Relaxed structures: GeO2

In GeO2, one Ge atom in 12 was replaced by B or Bi. All runs used one cell of 36 atoms, in which the atoms and the lattice relaxed.

GeO2 (Ima2), relaxed in HSE06:
{"group": "Ima2", "cell": {"a": 10.837, "b": 8.474, "c": 5.168}, "sites": [["Ge", "8c", 0.1029, 0.1412, 0.0005], ["O", "4a", 0, 0, 0.1062], ["O", "4b", 0.25, 0.0655, 0.0575], ["O", "8c", 0.0809, 0.1845, 0.6747]]}

B substituting for Ge in GeO2 (Ima2), 1 in 12, spin-polarized, relaxed in HSE06:
36
Lattice="-0.0053 -8.3985 -0.0825 -5.1912 -4.1257 7.5926 -5.3126 -4.2784 -7.7616" pbc="T T T"
O -5.38 -12.286 -7.429
Ge -4.18 -9.813 -5.34
Ge -6.245 -7.179 -5.319
O -5.492 -8.727 -5.145
O -4.425 -11.22 -4.355
O -5.572 -5.954 -4.272
O -7.865 -13.239 -2.891
Ge -6.264 -5.512 -2.736
Ge -4.198 -11.484 -2.642
O -2.606 -3.651 -2.135
O -5.275 -4.304 -1.996
O -4.517 -9.974 -1.824
O -6.239 -6.972 -1.775
B -9.535 -15.584 -0.315
Ge -4.258 -9.569 -0.151
Ge -6.493 -7.238 -0.091
Ge -1.071 -0.893 -0.107
O -2.731 -8.756 0.071
O -8.186 -7.686 0.303
O -5.567 -8.594 0.433
O -9.325 -14.354 0.516
O -4.34 -11.028 0.802
O -6.062 -5.812 0.794
O -0.814 -2.375 0.801
Ge -4.199 -11.31 2.509
Ge -6.248 -5.446 2.487
O -7.856 -13.173 2.644
O -5.043 -4.351 3.013
O -2.539 -3.186 3.038
O -6.054 -6.917 3.397
O -4.798 -10.002 3.492
Ge -4.166 -9.602 5.076
Ge -6.214 -7.131 5.122
O -5.084 -8.282 5.74
O -6.021 -5.547 5.838
O -4.234 -11.017 6.068

B substituting for Ge in GeO2 (Ima2), 1 in 12, spin-polarized, relaxed in PBEsol:
36
Lattice="0.0012 -8.2994 -0.1007 -5.2255 -4.0556 7.5071 -5.3014 -4.2416 -7.6617" pbc="T T T"
O -5.342 -12.161 -7.302
Ge -4.169 -9.696 -5.287
Ge -6.258 -7.104 -5.248
O -5.532 -8.672 -5.009
O -4.365 -11.162 -4.353
O -5.557 -5.825 -4.265
O -7.866 -13.014 -2.859
Ge -6.279 -5.435 -2.71
Ge -4.167 -11.369 -2.616
O -2.6 -3.682 -2.031
O -4.47 -9.801 -1.868
O -5.287 -4.25 -1.905
O -6.245 -6.949 -1.807
B -9.523 -15.394 -0.307
Ge -4.237 -9.444 -0.165
Ge -6.511 -7.168 -0.102
Ge -1.085 -0.872 -0.109
O -2.727 -8.585 0.11
O -8.198 -7.601 0.342
O -9.369 -14.114 0.463
O -5.58 -8.521 0.469
O -4.306 -10.957 0.732
O -6.083 -5.694 0.738
O -0.851 -2.416 0.732
Ge -4.205 -11.172 2.468
Ge -6.294 -5.365 2.451
O -7.886 -12.931 2.599
O -5.039 -4.328 3.031
O -2.553 -3.121 3.094
O -6.147 -6.882 3.321
O -4.836 -9.823 3.4
Ge -4.173 -9.463 4.998
Ge -6.262 -7.043 5.071
O -5.085 -8.149 5.717
O -6.092 -5.409 5.718
O -4.241 -10.917 5.954

B substituting for Ge in GeO2 (Ima2), 1 in 12, spin-polarized, relaxed in r2SCAN:
36
Lattice="-0.0046 -8.3033 -0.0877 -5.2142 -4.0729 7.5018 -5.3159 -4.2353 -7.6613" pbc="T T T"
O -5.376 -12.153 -7.312
Ge -4.175 -9.7 -5.273
Ge -6.267 -7.105 -5.247
O -5.508 -8.646 -5.03
O -4.394 -11.145 -4.33
O -5.589 -5.837 -4.25
O -7.88 -13.045 -2.833
Ge -6.285 -5.435 -2.699
Ge -4.186 -11.37 -2.607
O -2.608 -3.658 -2.063
O -5.289 -4.25 -1.925
O -4.484 -9.822 -1.842
O -6.26 -6.93 -1.785
B -9.544 -15.416 -0.311
Ge -4.25 -9.45 -0.154
Ge -6.518 -7.171 -0.094
Ge -1.089 -0.871 -0.107
O -2.737 -8.616 0.108
O -8.202 -7.621 0.322
O -9.347 -14.152 0.482
O -5.578 -8.511 0.455
O -4.321 -10.943 0.753
O -6.101 -5.715 0.756
O -0.849 -2.391 0.752
Ge -4.204 -11.187 2.472
Ge -6.284 -5.377 2.459
O -7.882 -12.984 2.629
O -5.052 -4.317 3.011
O -2.549 -3.15 3.046
O -6.113 -6.878 3.332
O -4.804 -9.843 3.411
Ge -4.172 -9.478 5.007
Ge -6.253 -7.06 5.068
O -5.098 -8.179 5.705
O -6.085 -5.445 5.731
O -4.238 -10.923 5.96

Bi substituting for Ge in GeO2 (Ima2), 1 in 12, spin-polarized, relaxed in HSE06:
36
Lattice="-0.0642 -8.585 0.1799 -5.6092 -4.501 8.0285 -5.3103 -4.168 -7.634" pbc="T T T"
O -5.289 -4.603 -6.597
Ge -4.383 -9.793 -4.872
Ge -6.675 -7.527 -4.859
O -5.619 -8.747 -4.25
O -4.554 -11.307 -4.013
O -6.362 -6.021 -4.039
Ge -6.463 -5.481 -2.384
Ge -4.279 -11.663 -2.334
O -2.557 -3.566 -2.271
O -8.037 -13.202 -2.019
O -5.155 -4.427 -1.984
O -4.635 -10.228 -1.4
O -6.356 -6.892 -1.371
Bi -10.065 -16.24 0.318
Ge -4.426 -9.847 0.29
Ge -6.573 -7.347 0.295
Ge -1.153 -1.505 0.311
O -8.081 -8.157 0.595
O -2.789 -9.371 0.656
O -5.325 -8.452 0.759
O -1.074 -3.067 1.073
O -4.842 -11.298 1.173
O -6.457 -5.887 1.257
O -10.168 -14.533 1.45
Ge -4.589 -11.639 2.866
Ge -6.722 -5.463 2.923
O -3.014 -3.888 2.981
O -8.424 -13.601 3.505
O -5.859 -12.637 3.491
O -4.586 -10.057 3.615
O -6.249 -6.834 3.905
Ge -4.303 -9.732 5.309
Ge -6.581 -7.396 5.513
O -4.376 -11.317 6.026
O -5.479 -8.651 5.96
O -6.333 -6.079 6.641

Bi substituting for Ge in GeO2 (Ima2), 1 in 12, spin-polarized, relaxed in PBEsol:
36
Lattice="-0.0599 -8.3942 0.2041 -5.6534 -4.4227 7.9065 -5.3547 -4.0478 -7.4933" pbc="T T T"
O -5.322 -4.485 -6.416
Ge -4.406 -9.56 -4.764
Ge -6.78 -7.394 -4.771
O -5.72 -8.605 -4.113
O -4.51 -11.124 -3.956
O -6.465 -5.828 -4.028
Ge -6.531 -5.338 -2.339
Ge -4.263 -11.421 -2.247
O -2.554 -3.568 -2.152
O -8.073 -12.807 -1.893
O -5.169 -4.357 -1.879
O -4.602 -9.921 -1.382
O -6.458 -6.82 -1.402
Bi -10.079 -15.945 0.336
Ge -4.424 -9.595 0.339
Ge -6.641 -7.195 0.302
Ge -1.186 -1.459 0.343
O -8.097 -8.107 0.644
O -2.802 -9.09 0.783
O -5.315 -8.188 0.842
O -1.142 -3.09 0.997
O -4.868 -11.099 1.145
O -6.608 -5.661 1.18
O -10.184 -14.175 1.412
Ge -4.616 -11.393 2.864
Ge -6.841 -5.303 2.881
O -3.074 -3.904 2.976
O -8.527 -13.204 3.547
O -5.939 -12.311 3.536
O -4.567 -9.757 3.532
O -6.366 -6.746 3.785
Ge -4.293 -9.48 5.253
Ge -6.653 -7.24 5.439
O -4.363 -11.121 5.873
O -5.477 -8.419 5.954
O -6.436 -5.856 6.519

Bi substituting for Ge in GeO2 (Ima2), 1 in 12, spin-polarized, relaxed in r2SCAN:
36
Lattice="-0.0719 -8.4319 0.2108 -5.6522 -4.4565 7.9273 -5.3243 -4.0677 -7.4859" pbc="T T T"
O -5.302 -4.505 -6.412
Ge -6.741 -7.424 -4.752
Ge -4.392 -9.607 -4.749
O -5.683 -8.63 -4.114
O -6.429 -5.88 -3.993
O -4.514 -11.153 -3.934
Ge -6.494 -5.367 -2.322
Ge -4.262 -11.474 -2.241
O -2.542 -3.564 -2.181
O -8.045 -12.88 -1.903
O -5.147 -4.371 -1.895
O -4.598 -9.999 -1.356
O -6.42 -6.82 -1.361
Ge -6.647 -7.236 0.318
Bi -10.116 -16.003 0.353
Ge -4.441 -9.656 0.352
Ge -1.186 -1.471 0.351
O -8.123 -8.103 0.633
O -2.819 -9.17 0.785
O -5.357 -8.273 0.833
O -1.128 -3.081 1.023
O -4.877 -11.143 1.174
O -6.582 -5.734 1.227
O -10.176 -14.26 1.46
Ge -4.625 -11.451 2.879
Ge -6.807 -5.351 2.913
O -3.063 -3.893 2.969
O -5.922 -12.396 3.542
O -8.504 -13.319 3.573
O -4.588 -9.836 3.569
O -6.33 -6.765 3.84
Ge -4.29 -9.53 5.269
Ge -6.637 -7.292 5.469
O -4.302 -11.144 5.932
O -5.481 -8.486 5.959
O -6.437 -5.931 6.56

Bi substituting for Ge in GeO2 (Ima2), 1 in 12, spin-polarized, relaxed in r2SCAN+rVV10:
36
Lattice="-0.0771 -8.2481 0.2373 -5.6948 -4.3901 7.8283 -5.3439 -3.9551 -7.3488" pbc="T T T"
O -5.323 -4.384 -6.25
Ge -6.816 -7.299 -4.657
Ge -4.403 -9.387 -4.649
O -5.75 -8.493 -4.009
O -4.452 -10.948 -3.858
O -6.504 -5.731 -3.943
Ge -6.526 -5.239 -2.265
Ge -4.236 -11.249 -2.158
O -2.524 -3.552 -2.101
O -8.054 -12.53 -1.79
O -5.144 -4.302 -1.825
O -4.553 -9.747 -1.311
O -6.482 -6.719 -1.347
Ge -6.714 -7.095 0.34
Bi -10.154 -15.716 0.38
Ge -4.452 -9.425 0.407
Ge -1.224 -1.423 0.383
O -8.164 -8.004 0.661
O -2.847 -8.925 0.887
O -5.392 -8.065 0.897
O -1.196 -3.066 0.978
O -4.895 -10.935 1.182
O -6.701 -5.563 1.201
O -10.202 -13.957 1.457
Ge -4.659 -11.218 2.893
O -3.113 -3.881 2.955
Ge -6.975 -13.456 3.133
O -4.584 -9.585 3.539
O -8.592 -12.973 3.593
O -5.983 -12.104 3.582
O -6.435 -6.656 3.778
Ge -4.278 -9.293 5.24
Ge -6.694 -7.158 5.423
O -4.266 -10.924 5.861
O -5.472 -8.268 5.949
O -6.549 -5.763 6.482
